Relaxed structures: In2GaAlS6

Hydrostatic pressure was applied to In2GaAlS6. The atoms and the lattice relaxed at each pressure.

In2GaAlS6 (P-6m2), at 0.5 GPa, relaxed in PBE (VASP):
{"group": "P-6m2", "cell": {"a": 3.988, "c": 15.468}, "sites": [["Al", "1a", 0, 0, 0], ["Ga", "1d", "1/3", "2/3", 0.5], ["In", "2i", "2/3", "1/3", 0.2479], ["S", "1e", "2/3", "1/3", 0], ["S", "1f", "2/3", "1/3", 0.5], ["S", "2g", 0, 0, 0.1589], ["S", "2h", "1/3", "2/3", 0.3361]]}

In2GaAlS6 (P-6m2), at 1 GPa, relaxed in PBE (VASP):
{"group": "P-6m2", "cell": {"a": 3.98, "c": 15.434}, "sites": [["Al", "1a", 0, 0, 0], ["Ga", "1d", "1/3", "2/3", 0.5], ["In", "2i", "2/3", "1/3", 0.2479], ["S", "1e", "2/3", "1/3", 0], ["S", "1f", "2/3", "1/3", 0.5], ["S", "2g", 0, 0, 0.1588], ["S", "2h", "1/3", "2/3", 0.3362]]}

In2GaAlS6 (P-6m2), at 1.5 GPa, relaxed in PBE (VASP):
{"group": "P-6m2", "cell": {"a": 3.971, "c": 15.402}, "sites": [["Al", "1a", 0, 0, 0], ["Ga", "1d", "1/3", "2/3", 0.5], ["In", "2i", "2/3", "1/3", 0.2479], ["S", "1e", "2/3", "1/3", 0], ["S", "1f", "2/3", "1/3", 0.5], ["S", "2g", 0, 0, 0.1588], ["S", "2h", "1/3", "2/3", 0.3363]]}
